Relaxed structures: WMoTe4

Shear strain was applied to WMoTe4 between [100] and [010]. The strain is the decrease of the right angle between them, in hundredths of a radian. Indices refer to the conventional cell of the ordered crystal (P21/m). Only the atoms relaxed in the strained cells.

WMoTe4 (P21/m), +0.75% shear strain between [100] and [010], relaxed in PBE+D3(BJ) (VASP):
{"group": "P-1", "cell": {"a": 3.482, "b": 6.302, "c": 13.399, "alpha": 86.06, "beta": 89.97, "gamma": 89.57}, "sites": [["Mo", "2i", 0.2505, 0.6799, 0.5066], ["Te", "2i", 0.2479, 0.4418, 0.3462], ["Te", "2i", 0.248, 0.9024, 0.1567], ["Te", "2i", 0.2513, 0.5893, 0.893], ["Te", "2i", 0.2514, 0.0551, 0.6066], ["W", "2i", 0.2503, 0.1791, 0.9915]]}

WMoTe4 (P21/m), +1.5% shear strain between [100] and [010], relaxed in PBE+D3(BJ) (VASP):
{"group": "P-1", "cell": {"a": 3.482, "b": 6.302, "c": 13.399, "alpha": 86.06, "beta": 89.94, "gamma": 89.14}, "sites": [["Mo", "2i", 0.2511, 0.6799, 0.5066], ["Te", "2i", 0.2458, 0.4418, 0.3462], ["Te", "2i", 0.2461, 0.9024, 0.1567], ["Te", "2i", 0.2525, 0.5893, 0.893], ["Te", "2i", 0.2528, 0.0551, 0.6066], ["W", "2i", 0.2507, 0.1792, 0.9915]]}

WMoTe4 (P21/m), +2.25% shear strain between [100] and [010], relaxed in PBE+D3(BJ) (VASP):
{"group": "P-1", "cell": {"a": 3.482, "b": 6.302, "c": 13.399, "alpha": 86.06, "beta": 89.91, "gamma": 88.71}, "sites": [["Mo", "2i", 0.2516, 0.6799, 0.5066], ["Te", "2i", 0.2438, 0.4419, 0.3462], ["Te", "2i", 0.2441, 0.9025, 0.1567], ["Te", "2i", 0.2537, 0.5893, 0.893], ["Te", "2i", 0.2541, 0.055, 0.6066], ["W", "2i", 0.251, 0.1792, 0.9915]]}
